Relaxed structures: Sr2CrReO6

Biaxial strain was applied to Sr2CrReO6 in the (111) plane. Positive strain is tensile. The atoms and the rest of the lattice relaxed, so that the only stress is the imposed one.

Sr2CrReO6 (Fm-3m), spin-polarized, unstable to distortion according to a learned potential, relaxed in PBEsol (VASP) (doubtful):
{"group": "Fm-3m", "cell": {"a": 7.766}, "sites": [["Cr", "4b", 0, 0, 0.5], ["O", "24e", 0, 0, 0.2516], ["Re", "4a", 0, 0, 0], ["Sr", "8c", 0.25, 0.25, 0.25]]}

Sr2CrReO6 (Fm-3m), -1.2% biaxial strain in the (111) plane, spin-polarized, relaxed in PBEsol (VASP) (doubtful):
{"group": "R-3m", "cell": {"a": 5.425, "c": 13.595}, "sites": [["Cr", "3b", 0, 0, 0.5], ["O", "18h", 0.0025, 0.5013, 0.2494], ["Re", "3a", 0, 0, 0], ["Sr", "6c", 0, 0, 0.2495]]}

Sr2CrReO6 (Fm-3m), -2.4% biaxial strain in the (111) plane, spin-polarized, relaxed in PBEsol (VASP) (doubtful):
{"group": "R-3m", "cell": {"a": 5.36, "c": 13.747}, "sites": [["Cr", "3b", 0, 0, 0.5], ["O", "18h", 0.0029, 0.5015, 0.2493], ["Re", "3a", 0, 0, 0], ["Sr", "6c", 0, 0, 0.2489]]}

Sr2CrReO6 (Fm-3m), -3.6% biaxial strain in the (111) plane, spin-polarized, relaxed in PBEsol (VASP) (doubtful):
{"group": "R-3m", "cell": {"a": 5.294, "c": 13.905}, "sites": [["Cr", "3b", 0, 0, 0.5], ["O", "18h", 0.0033, 0.5016, 0.2492], ["Re", "3a", 0, 0, 0], ["Sr", "6c", 0, 0, 0.2482]]}

Sr2CrReO6 (Fm-3m), -3.6% biaxial strain in the (111) plane, other dimensions held, spin-polarized, relaxed in PBEsol (VASP) (doubtful):
{"group": "R-3m", "cell": {"a": 5.294, "c": 13.451}, "sites": [["Cr", "3b", 0, 0, 0.5], ["O", "18h", 0.0042, 0.5021, 0.2489], ["Re", "3a", 0, 0, 0], ["Sr", "6c", 0, 0, 0.2492]]}
